Computed properties of YZr5N6 (C2/m)

The starting structure is a calculated one from the Alexandria database (agm006121594).

How was it computed?
We optimised the atoms and lattice with plane-wave r2SCAN in our DFT code, keeping the symmetry. For comparison we relaxed it with PBEsol (our DFT code) and the machine-learned potential PET-OMat-S.

Computing times, on virtual CPUs of a shared AMD EPYC server
Method | k-points | One run
r2SCAN (our DFT code) | 6×6×6 | 68 s on 1 CPU
r2SCAN (VASP) | 6×6×6 | not given
PBEsol (our DFT code) | 6×6×6 | 38 s on 1 CPU
MS-PBEl (VASP) | 6×6×6 | not given
r2SCAN+SOC (our DFT code) | 6×6×6 | 59 s on 2 CPUs
HSE06 (our DFT code) | 6×6×6 | 50 s on 6 CPUs
PET-OMat-S | n/a | under 1 s on 1 CPU
One run is the wall time to compute the 12-atom cell from scratch, at fixed geometry with those k-points, plus any analysis of its bands, orbitals and charges, which differs between methods.

The density of states is a broadened average over interpolated bands, and can be 20% or more from the value at the Fermi level itself.

What does the calculation predict?
Property | r2SCAN | PBEsol | PET-OMat-S
Formation energy (eV/atom) | −1.948 | −1.922 | −1.810
Volume per atom (Å³) | 12.40 | 12.12 | 12.47
Bulk modulus (GPa) | n/a | 252 | 222
Density of states within 0.4 eV of E_F (states/eV per atom) | 0.29 | 0.29 | n/a
Shear modulus (GPa) | n/a | 160 | 137
Debye temperature from elasticity (K) | n/a | 678 | 631
Highest phonon at Γ (cm⁻¹) | n/a | 538 | 508

It has no band gap in r2SCAN, and the states at the Fermi level are mainly Zr d. It has none in HSE06 either.

What is known of its stability?
At 0 K, PBEsol finds no imaginary vibration at the zone centre.

Where are the atoms?
The crystal is monoclinic (C2/m). Its primitive cell in extended XYZ format, in Å:
12
Lattice="2.8357 -4.9046 0.0013 2.8357 4.9046 0.0013 -1.8882 0 5.3475" pbc="T T T"
N 0.042 0 3.994
N 3.741 0 1.356
N 2.819 -1.667 3.974
N 0.964 1.667 1.376
N 0.964 -1.667 1.376
N 2.819 1.667 3.974
Y 0 0 0
Zr 1.892 0 2.675
Zr 2.836 -1.635 0.001
Zr 2.836 1.635 0.001
Zr 1.892 -3.276 2.675
Zr 1.892 3.276 2.675